Relaxed structures: TiSiC2

The amount of Sb in TiSiC2 was varied, by putting it in place of one Si atom (site 4 of 5) in cells of 40 and 20 atoms. In each cell the atoms and the lattice relaxed.

Sb substituting for Si (site 4 of 5) in TiSiC2 (Cm), 10% Sb, spin-polarized, relaxed in r2SCAN:
40
Lattice="0.0006 6.4427 -0.0001 0.393 -3.2212 -5.5941 -13.2613 -1.6119 -0.0024" pbc="T T T"
C 0.331 0 -5.499
C -12.873 1.607 -5.497
Ti -10.831 -1.611 -5.44
Ti -10.797 1.611 -5.439
C -7.759 -1.617 -5.237
C -7.769 1.616 -5.238
Ti -5.674 -1.665 -5.056
Ti -5.679 1.665 -5.056
C -10.218 -3.214 -4.469
C -10.198 -0.007 -4.46
Si -8.346 -3.219 -4.343
Si -8.34 -0.003 -4.34
C -2.349 3.221 -3.922
C -2.318 -0.001 -3.792
Si -0.394 3.222 -3.769
Si -0.365 -0.002 -3.743
C -4.941 -1.604 -3.168
C -4.941 1.603 -3.17
Si -3.066 -1.613 -3.037
Si -3.065 1.612 -3.037
C 0.153 -1.616 -2.879
C 0.147 1.615 -2.878
Ti -11.023 0.002 -2.666
Ti -11.01 3.22 -2.665
C -7.904 0 -2.437
C -7.962 3.22 -2.447
Ti -5.857 3.221 -2.363
Ti -5.778 0 -2.285
C -10.418 -1.605 -1.68
C -10.42 1.605 -1.669
Si -8.55 -1.609 -1.547
Si -8.55 1.608 -1.544
C -2.602 1.497 -1.188
C -2.601 4.945 -1.189
Ti -0.545 1.594 -0.974
Ti -0.543 4.847 -0.976
C -5.16 -0.002 -0.367
C -5.415 3.222 -0.39
Si -3.287 -0.001 -0.231
Sb -3.325 3.222 -0.232

Sb substituting for Si (site 4 of 5) in TiSiC2 (Cm), 10% Sb, spin-polarized, relaxed in PBE:
40
Lattice="0.0003 6.4666 -0.0009 0.3959 -3.2325 -5.6172 -13.3167 -1.6173 0.0005" pbc="T T T"
Ti -10.889 -1.613 -5.466
C 0.32 -0.001 -5.519
Ti -10.853 1.617 -5.466
C 0.382 3.231 -5.515
C -7.78 -1.622 -5.256
C -7.791 1.627 -5.258
Ti -5.689 -1.66 -5.082
Ti -5.695 1.658 -5.083
C -10.266 -3.223 -4.487
C -10.239 -0.005 -4.479
Si -8.389 -3.228 -4.361
Si -8.369 0 -4.357
C -2.363 3.233 -3.939
C -2.329 -0.001 -3.802
Si -0.367 -0.002 -3.752
Si -0.398 3.234 -3.782
C -4.972 -1.617 -3.183
C -4.972 1.614 -3.185
Si -3.079 -1.622 -3.05
Si -3.08 1.62 -3.051
C 0.152 -1.623 -2.89
C 0.148 1.623 -2.889
Ti -11.07 0.004 -2.674
Ti -11.061 3.233 -2.671
C -7.986 3.235 -2.458
C -7.934 0.003 -2.446
Ti -5.881 3.233 -2.358
Ti -5.81 -0.001 -2.293
C -10.456 -1.609 -1.685
C -10.458 1.614 -1.673
Si -8.579 -1.612 -1.552
Si -8.579 1.616 -1.548
C -2.61 1.494 -1.198
C -2.608 4.969 -1.199
Ti -0.539 1.598 -0.977
Ti -0.535 4.865 -0.98
C -5.191 -0.004 -0.361
C -5.43 3.232 -0.392
Si -3.3 -0.002 -0.229
Sb -3.321 3.233 -0.236

Sb substituting for Si (site 4 of 5) in TiSiC2 (Cm), 20% Sb, spin-polarized, relaxed in r2SCAN:
20
Lattice="0 3.2468 0 -0.3886 0 5.6438 13.3206 -1.6234 0.0178" pbc="T T T"
C 13.287 1.623 0.131
Ti 2.085 0 0.172
C 5.087 0 0.373
Ti 7.16 0 0.552
C 2.658 1.623 1.149
Si 4.522 1.623 1.276
C 10.624 1.623 1.847
Si 12.604 1.623 1.893
C 7.983 0 2.43
Si 9.844 0 2.6
C 13.11 0 2.763
Ti 1.902 1.623 2.972
C 4.932 1.623 3.186
Ti 7.066 1.623 3.247
C 2.458 0 3.97
Si 4.323 0 4.093
C 10.391 0 4.404
Ti 12.467 0 4.686
C 7.51 1.623 5.222
Sb 9.579 1.623 5.443

Sb substituting for Si (site 4 of 5) in TiSiC2 (Cm), 20% Sb, spin-polarized, relaxed in PBE:
20
Lattice="0 3.2592 0 -0.3862 0 5.6705 13.3765 -1.6296 0.0274" pbc="T T T"
C 13.333 1.63 0.144
Ti 2.079 0 0.167
C 5.118 0 0.372
Ti 7.194 0 0.556
C 2.666 1.63 1.153
Si 4.539 1.63 1.278
C 10.671 1.63 1.877
Si 12.66 1.63 1.918
C 8.008 0 2.449
Si 9.886 0 2.623
C 13.169 0 2.787
Ti 1.907 1.63 2.988
C 4.964 1.63 3.194
Ti 7.096 1.63 3.278
C 2.476 0 3.99
Si 4.353 0 4.109
C 10.445 0 4.429
Ti 12.53 0 4.718
C 7.535 1.63 5.258
Sb 9.629 1.63 5.482
